Cd4Zn3Te7 (Imm2)

The starting structure is that of CdTe (F-43m), with 3/7 of the Cd replaced by Zn in one ordered arrangement.

How was it computed?
The geometry is from PBE (VASP, 450 eV cutoff) under symmetry constraints. Single-point runs followed with the hybrid HSE06 (VASP). Values from the machine-learned potential PET-MAD-S 1.6 follow a separate relaxation.

Computing times, on virtual CPUs of a shared server
Method | k-points | One run
PBE (VASP) | 5×5×5 | 2.4 min on 6 CPUs
mBJ (VASP) | 5×5×5 | 4.7 min on 8 CPUs
HSE06 (VASP) | 3×3×3 | 15 min on 16 CPUs
PET-MAD-S 1.6 | n/a | under 1 s on 1 CPU
One run is the wall time to compute the 14-atom cell from scratch, at fixed geometry with those k-points, plus any analysis of its bands, orbitals and charges, which differs between methods.

Spin-orbit coupling is left out of the properties listed below, though the crystal holds Te.

Where are the atoms?
{"space_group": "Imm2 (No. 44)", "abc_angstrom": [4.543, 32.012, 6.4], "angles": [90, 90, 90], "sites": [["Zn", "4d", 0, 0.0657, 0.9962], ["Zn", "2b", 0.5, 0, 0.4933], ["Cd", "4d", 0, 0.3629, 0.9993], ["Cd", "4d", 0, 0.2114, 0.0026], ["Te", "4d", 0, 0.4344, 0.731], ["Te", "4d", 0, 0.1358, 0.7666], ["Te", "4d", 0, 0.287, 0.7663], ["Te", "2a", 0, 0, 0.7326]]}

What does the calculation predict?
Property | Method and value
Band gap (eV) | PBE gives 0.66, HSE06 gives 1.50
Formation energy (eV/atom) | PBE gives −0.448, PET-MAD-S 1.6 gives −0.575
Volume per atom (Å³) | PBE gives 33.24, PET-MAD-S 1.6 gives 32.20
Bulk modulus (GPa) | PET-MAD-S 1.6 gives 41
Harmonic-mean electron mass (m_e) | PBE gives 0.061

In PBE the gap is direct; the valence edge is mainly Te p; the conduction edge is mainly Te s, Cd s and Zn s.

What is known of its stability?
At 0 K, local-orbital LDA in the program CP2K finds no imaginary vibration at the zone centre.